Relaxed structures: CdTiCl6

In a sheet of CdTiCl6, one Ti atom in 4 was replaced by Nb or Hf. All runs used one cell of 32 atoms, in which the atoms and the in-plane lattice relaxed.

A sheet of CdTiCl6, relaxed in PBEsol (Quantum ESPRESSO):
32
Lattice="-6.4234 11.1421 0 -6.4376 -11.1339 0 0 0 15.8413" pbc="T T F"
Cl -7.172 -8.169 6.536
Cl -7.025 -4.899 6.536
Cl -10.383 -2.598 6.536
Cl -3.953 -2.602 6.536
Cl -6.711 -0.84 6.536
Cl -10.237 0.672 6.536
Cl -3.806 0.668 6.536
Cl -7.164 2.969 6.536
Cl -9.923 4.731 6.536
Cl -3.493 4.726 6.536
Cl -7.018 6.239 6.536
Cl -6.704 10.297 6.536
Ti -8.042 -6.492 7.921
Cd -4.826 -4.638 7.921
Ti -11.254 -0.921 7.921
Ti -4.823 -0.925 7.921
Cd -8.038 0.933 7.921
Cd -1.607 0.929 7.921
Ti -8.035 4.646 7.921
Cd -4.819 6.5 7.921
Cl -6.154 -6.41 9.305
Cl -9.058 -4.898 9.305
Cl -5.696 -2.601 9.305
Cl -9.366 -0.839 9.305
Cl -2.935 -0.843 9.305
Cl -12.269 0.673 9.305
Cl -5.839 0.669 9.305
Cl -8.908 2.97 9.305
Cl -2.478 2.966 9.305
Cl -6.147 4.728 9.305
Cl -9.05 6.24 9.305
Cl -5.689 8.537 9.305

Nb substituting for Ti in a sheet of CdTiCl6, 1 in 4, spin-polarized, relaxed in PBEsol (Quantum ESPRESSO):
32
Lattice="-6.4735 11.2289 0 -6.4878 -11.2206 0 0 0 15.8413" pbc="T T F"
Cl -7.321 -8.302 6.507
Cl -6.973 -4.984 6.507
Cl -3.984 -2.577 6.511
Cl -6.767 -0.827 6.529
Cl -10.297 0.67 6.529
Cl -7.236 2.979 6.529
Cl -3.533 4.879 6.507
Cl -7.112 6.264 6.511
Cl -6.717 10.355 6.511
Cl -10.449 -2.624 6.567
Cl -3.839 0.689 6.567
Cl -10.013 4.757 6.567
Nb -8.105 -6.543 7.921
Cd -4.751 -4.609 7.921
Ti -11.319 -0.915 7.921
Ti -4.884 -0.919 7.921
Cd -1.62 0.806 7.921
Cd -8.1 0.941 7.921
Ti -8.098 4.656 7.921
Cd -4.969 6.616 7.921
Cl -6.189 -6.344 9.335
Cl -9.235 -4.983 9.335
Cl -5.756 -2.627 9.274
Cl -2.998 -0.872 9.33
Cl -9.436 -0.825 9.312
Cl -12.362 0.694 9.274
Cl -5.903 0.667 9.312
Cl -2.403 2.919 9.335
Cl -8.961 2.98 9.312
Cl -6.183 4.755 9.274
Cl -9.082 6.266 9.33
Cl -5.733 8.648 9.33

Hf substituting for Ti in a sheet of CdTiCl6, 1 in 4, relaxed in PBEsol (Quantum ESPRESSO):
32
Lattice="-6.4511 11.1902 0 -6.4654 -11.1819 0 0 0 15.8413" pbc="T T F"
Cl -7.173 -8.287 6.478
Cl -6.999 -4.854 6.478
Cl -10.437 -2.607 6.541
Cl -3.97 -2.602 6.534
Cl -6.736 -0.836 6.538
Cl -10.276 0.667 6.538
Cl -3.82 0.662 6.541
Cl -7.205 2.981 6.538
Cl -9.96 4.757 6.541
Cl -3.594 4.763 6.478
Cl -7.059 6.26 6.534
Cl -6.723 10.336 6.534
Hf -8.077 -6.52 7.921
Cd -4.821 -4.643 7.921
Ti -11.3 -0.923 7.921
Ti -4.847 -0.927 7.921
Cd -8.072 0.937 7.921
Cd -1.614 0.903 7.921
Ti -8.07 4.663 7.921
Cd -4.865 6.543 7.921
Cl -5.712 -2.61 9.301
Cl -2.959 -0.852 9.307
Cl -9.411 -0.834 9.304
Cl -12.325 0.668 9.301
Cl -5.869 0.664 9.304
Cl -8.937 2.982 9.304
Cl -6.18 4.755 9.301
Cl -9.079 6.261 9.307
Cl -5.714 8.586 9.307
Cl -6.095 -6.422 9.363
Cl -9.153 -4.853 9.363
Cl -2.518 2.896 9.363
